Relaxed structures: YH3

Biaxial strain was applied to YH3 in the (001) plane. Positive strain is tensile. The atoms and the rest of the lattice relaxed, so that the only stress is the imposed one.

YH3 (Fm-3m), unstable to distortion according to a learned potential, relaxed in PBEsol:
{"group": "Fm-3m", "cell": {"a": 5.101}, "sites": [["H", "4b", 0, 0, 0.5], ["H", "8c", 0.25, 0.25, 0.25], ["Y", "4a", 0, 0, 0]]}

YH3 (Fm-3m), -2.4% biaxial strain in the (001) plane, relaxed in PBEsol:
{"group": "I4/mmm", "cell": {"a": 3.52, "c": 5.327}, "sites": [["H", "2b", 0, 0, 0.5], ["H", "4d", 0, 0.5, 0.25], ["Y", "2a", 0, 0, 0]]}

YH3 (Fm-3m), -1.2% biaxial strain in the (001) plane, relaxed in PBEsol:
{"group": "I4/mmm", "cell": {"a": 3.564, "c": 5.219}, "sites": [["H", "2b", 0, 0, 0.5], ["H", "4d", 0, 0.5, 0.25], ["Y", "2a", 0, 0, 0]]}

YH3 (Fm-3m), +1.2% biaxial strain in the (001) plane, relaxed in PBEsol:
{"group": "I4/mmm", "cell": {"a": 3.65, "c": 4.991}, "sites": [["H", "2b", 0, 0, 0.5], ["H", "4d", 0, 0.5, 0.25], ["Y", "2a", 0, 0, 0]]}

YH3 (Fm-3m), +2.4% biaxial strain in the (001) plane, relaxed in PBEsol:
{"group": "I4/mmm", "cell": {"a": 3.694, "c": 4.916}, "sites": [["H", "2b", 0, 0, 0.5], ["H", "4d", 0, 0.5, 0.25], ["Y", "2a", 0, 0, 0]]}

YH3 (Fm-3m), +2.4% biaxial strain in the (001) plane, other dimensions held, relaxed in PBEsol:
{"group": "I4/mmm", "cell": {"a": 3.694, "c": 5.101}, "sites": [["H", "2b", 0, 0, 0.5], ["H", "4d", 0, 0.5, 0.25], ["Y", "2a", 0, 0, 0]]}
